Relaxed structures: HfTi3Si4

Biaxial strain was applied to HfTi3Si4 in the (001) plane. Positive strain is tensile. Indices refer to the conventional cell of the ordered crystal (P21/m). The atoms and the rest of the lattice relaxed, so that the only stress is the imposed one.

HfTi3Si4 (P21/m), relaxed in PBE (GPAW):
{"group": "P2_1/m", "cell": {"a": 6.648, "b": 3.684, "c": 10.174, "beta": 90.52}, "sites": [["Hf", "2e", 0.32, 0.25, 0.687], ["Si", "2e", 0.0279, 0.75, 0.6782], ["Si", "2e", 0.052, 0.75, 0.1745], ["Si", "2e", 0.4484, 0.25, 0.4275], ["Si", "2e", 0.4564, 0.25, 0.9309], ["Ti", "2e", 0.1746, 0.75, 0.9351], ["Ti", "2e", 0.1764, 0.75, 0.4386], ["Ti", "2e", 0.3278, 0.25, 0.1844]]}

HfTi3Si4 (P21/m), -1.5% biaxial strain in the (001) plane, relaxed in PBE (GPAW):
{"group": "P2_1/m", "cell": {"a": 6.548, "b": 3.628, "c": 10.258, "beta": 90.51}, "sites": [["Hf", "2e", 0.3228, 0.25, 0.688], ["Si", "2e", 0.0276, 0.75, 0.6791], ["Si", "2e", 0.0532, 0.75, 0.1747], ["Si", "2e", 0.4466, 0.25, 0.4284], ["Si", "2e", 0.4552, 0.25, 0.9313], ["Ti", "2e", 0.172, 0.75, 0.936], ["Ti", "2e", 0.1733, 0.75, 0.4404], ["Ti", "2e", 0.3304, 0.25, 0.1852]]}

HfTi3Si4 (P21/m), +1.5% biaxial strain in the (001) plane, relaxed in PBE (GPAW):
{"group": "P2_1/m", "cell": {"a": 6.748, "b": 3.739, "c": 10.093, "beta": 90.54}, "sites": [["Hf", "2e", 0.317, 0.25, 0.686], ["Si", "2e", 0.028, 0.75, 0.6774], ["Si", "2e", 0.0506, 0.75, 0.1742], ["Si", "2e", 0.4502, 0.25, 0.4266], ["Si", "2e", 0.4579, 0.25, 0.9306], ["Ti", "2e", 0.1777, 0.75, 0.9343], ["Ti", "2e", 0.1794, 0.75, 0.437], ["Ti", "2e", 0.325, 0.25, 0.1836]]}

HfTi3Si4 (P21/m), +3% biaxial strain in the (001) plane, relaxed in PBE (GPAW):
{"group": "P2_1/m", "cell": {"a": 6.847, "b": 3.794, "c": 10.011, "beta": 90.56}, "sites": [["Hf", "2e", 0.3137, 0.25, 0.685], ["Si", "2e", 0.0279, 0.75, 0.6765], ["Si", "2e", 0.0491, 0.75, 0.1738], ["Si", "2e", 0.4522, 0.25, 0.4257], ["Si", "2e", 0.4595, 0.25, 0.9302], ["Ti", "2e", 0.1811, 0.75, 0.9335], ["Ti", "2e", 0.1825, 0.75, 0.4356], ["Ti", "2e", 0.3219, 0.25, 0.1828]]}

HfTi3Si4 (P21/m), +3% biaxial strain in the (001) plane, other dimensions held, relaxed in PBE (GPAW):
{"group": "P2_1/m", "cell": {"a": 6.847, "b": 3.794, "c": 10.174, "beta": 90.54}, "sites": [["Hf", "2e", 0.3163, 0.25, 0.6857], ["Si", "2e", 0.0288, 0.75, 0.6772], ["Si", "2e", 0.05, 0.75, 0.1742], ["Si", "2e", 0.4508, 0.25, 0.4264], ["Si", "2e", 0.4582, 0.25, 0.9305], ["Ti", "2e", 0.1789, 0.75, 0.9341], ["Ti", "2e", 0.1803, 0.75, 0.4364], ["Ti", "2e", 0.3239, 0.25, 0.1834]]}
